Relaxed structures: MgHfNiCu

Films of MgHfNiCu with (110) faces were cut to different thicknesses. Each has the bulk's composition, and bare surfaces. The in-plane lattice was held at the bulk's, and all atoms relaxed.

The (110) surface of MgHfNiCu (F-43m), 4.4 Å film, relaxed in r2SCAN (VASP):
8
Lattice="6.2271 0 0 0 4.4032 0 0 0 15.1936" pbc="T T F"
Mg 3.153 2.202 6.235
Cu 1.397 0 6.643
Hf 6.188 2.202 6.636
Ni 4.829 0 6.842
Ni 1.716 2.202 8.352
Hf 3.075 0 8.557
Cu 4.511 2.202 8.551
Mg 0.039 0 8.959

The (110) surface of MgHfNiCu (F-43m), 4.4 Å film, relaxed in PBEsol (VASP):
8
Lattice="6.2044 0 0 0 4.3872 0 0 0 15.1936" pbc="T T F"
Mg 3.139 2.194 6.218
Hf 6.166 2.194 6.64
Cu 1.387 0 6.655
Ni 4.819 0 6.845
Ni 1.717 2.194 8.349
Cu 4.489 2.194 8.539
Hf 3.064 0 8.553
Mg 0.037 0 8.975

The (110) surface of MgHfNiCu (F-43m), 6.6 Å film, relaxed in r2SCAN (VASP):
12
Lattice="6.2271 0 0 0 4.4032 0 0 0 17.3872" pbc="T T F"
Mg 3.136 2.202 6.369
Cu 1.501 0 6.584
Hf 6.212 2.202 6.587
Ni 4.752 0 6.712
Mg 0.013 0 8.694
Hf 3.098 0 8.694
Ni 1.531 2.202 8.694
Cu 4.632 2.202 8.694
Ni 4.752 0 10.676
Cu 1.501 0 10.803
Hf 6.212 2.202 10.8
Mg 3.136 2.202 11.018

The (110) surface of MgHfNiCu (F-43m), 6.6 Å film, relaxed in PBEsol (VASP):
12
Lattice="6.2044 0 0 0 4.3872 0 0 0 17.3872" pbc="T T F"
Mg 3.124 2.194 6.356
Cu 1.499 0 6.58
Hf 6.19 2.194 6.608
Ni 4.732 0 6.717
Mg 0.017 0 8.694
Hf 3.085 0 8.694
Ni 1.535 2.194 8.694
Cu 4.603 2.194 8.694
Ni 4.732 0 10.671
Cu 1.499 0 10.808
Hf 6.19 2.194 10.779
Mg 3.124 2.194 11.031

The (110) surface of MgHfNiCu (F-43m), 8.8 Å film, relaxed in r2SCAN (VASP):
16
Lattice="6.2271 0 0 0 4.4032 0 0 0 19.5808" pbc="T T F"
Mg 3.139 2.202 6.351
Hf 6.203 2.202 6.514
Cu 1.474 0 6.651
Ni 4.763 0 6.746
Ni 1.562 2.202 8.54
Cu 4.651 2.202 8.593
Hf 3.115 0 8.697
Mg 0.002 0 8.783
Mg 3.116 2.202 10.798
Hf 0.001 2.202 10.883
Cu 1.537 0 10.988
Ni 4.676 0 11.041
Ni 1.649 2.202 12.835
Cu 4.588 2.202 12.93
Hf 3.09 0 13.067
Mg 0.025 0 13.23

The (110) surface of MgHfNiCu (F-43m), 8.8 Å film, relaxed in PBEsol (VASP):
16
Lattice="6.2044 0 0 0 4.3872 0 0 0 19.5808" pbc="T T F"
Mg 3.126 2.194 6.337
Hf 6.181 2.194 6.523
Cu 1.468 0 6.667
Ni 4.749 0 6.764
Ni 1.568 2.194 8.523
Cu 4.622 2.194 8.579
Hf 3.101 0 8.706
Mg 0.003 0 8.797
Mg 3.105 2.194 10.784
Hf 6.203 2.194 10.874
Cu 1.52 0 11.001
Ni 4.67 0 11.058
Ni 1.647 2.194 12.817
Cu 4.57 2.194 12.914
Hf 3.078 0 13.058
Mg 0.024 0 13.244
